Relaxed structures: MgZrSb2

In MgZrSb2, one Sb atom in 14 was replaced by S or Sn. All runs used one cell of 28 atoms, in which the atoms and the lattice relaxed.

S substituting for Sb in MgZrSb2 (R-3m), 1 in 14, relaxed in PBEsol (VASP):
{"group": "R3", "cell": {"a": 10.567, "c": 21.217}, "sites": [["Mg", "3a", 0, 0, 0.8554], ["Mg", "9b", 0.0407, 0.8244, 0.53], ["Mg", "9b", 0.1447, 0.4278, 0.8554], ["S", "3a", 0, 0, 0.6171], ["Sb", "3a", 0, 0, 0.1054], ["Sb", "9b", 0.0396, 0.8012, 0.7739], ["Sb", "9b", 0.0517, 0.8106, 0.2732], ["Sb", "9b", 0.1391, 0.4312, 0.1055], ["Sb", "9b", 0.1432, 0.4279, 0.6065], ["Zr", "3a", 0, 0, 0.3546], ["Zr", "9b", 0.0482, 0.8084, 0.0235], ["Zr", "9b", 0.1489, 0.4413, 0.3544]]}

Sn substituting for Sb in MgZrSb2 (R-3m), 1 in 14, relaxed in PBEsol (VASP):
{"group": "R3", "cell": {"a": 10.536, "c": 21.779}, "sites": [["Mg", "3a", 0, 0, 0.4289], ["Mg", "9b", 0.0486, 0.8138, 0.0943], ["Mg", "9b", 0.1442, 0.4291, 0.4292], ["Sb", "3a", 0, 0, 0.6776], ["Sb", "9b", 0.048, 0.8074, 0.3452], ["Sb", "9b", 0.0517, 0.8074, 0.8459], ["Sb", "9b", 0.1415, 0.4248, 0.1792], ["Sb", "9b", 0.1459, 0.4299, 0.6763], ["Sn", "3a", 0, 0, 0.181], ["Zr", "3a", 0, 0, 0.9254], ["Zr", "9b", 0.0466, 0.8107, 0.5944], ["Zr", "9b", 0.1411, 0.4266, 0.9312]]}
